Trigonal YbPbTe2 from first principles

This crystal was derived from EuPbTe2 (R-3m; itself made from PbTe by substitution) by replacing Eu by Yb.

Method
VASP relaxed the cell in PBE, with PBE PAW potentials (Te, Yb_2, Pb_d), a 500 eV cutoff, Gaussian smearing of 0.1 eV. A copy was also relaxed with the machine-learned potential SevenNet-0.

Computing times, on virtual CPUs of a shared server
Method | k-points | One run
PBE (VASP) | 10×10×10 | 2.3 min on 2 CPUs
r2SCAN (VASP) | 10×10×10 | 6.2 min on 2 CPUs
SevenNet-0 | n/a | under 1 s on 1 CPU
One run is the wall time to compute the 4-atom cell from scratch, at fixed geometry with those k-points, plus any analysis of its bands, orbitals and charges, which differs between methods.

A machine-learned potential finds that this structure, once disturbed, distorts and gains at least 97 meV per atom. Spin-orbit coupling is left out of the properties listed below, though the crystal holds Pb and Te. PBE: The 4f electrons are frozen in the core as in Yb2+, so there are no 4f levels or moments; without U the 4f levels lie too near the Fermi level. PBE (VASP): With the Yb_2 pseudopotential, volumes can be far from those in all-electron runs with the same functional: YbO's is 5% smaller and YbF2's over 10% smaller, while YbS's is 4% larger.

Structure
The crystal is trigonal (R-3m). Its primitive cell in JSON:
{"lattice_angstrom": [[4.5705, 0.0, 0.0], [-2.2852, -3.9581, 0.0], [0.0, 2.6388, -7.5089]], "species": ["Te", "Te", "Yb", "Pb"], "fractional": [[0.7464, 0.4928, 0.2391], [0.2536, 0.5072, 0.7609], [0.0, 0.0, 0.0], [0.5, 0.0, 0.5]]}

Properties
Method | Band gap (eV) | Formation energy (eV/atom) | Volume per atom (Å³) | Bulk modulus (GPa)
PBE | 1.39 | −1.018 | 33.96 | n/a
SevenNet-0 | n/a | −1.027 | 33.82 | 33

In PBE the gap is direct; the valence edge is mainly Te p and Pb s; the conduction edge is mainly Pb p and Te s.

Stability
At 0 K, SevenNet-0 finds no imaginary vibration in a supercell of 32 atoms.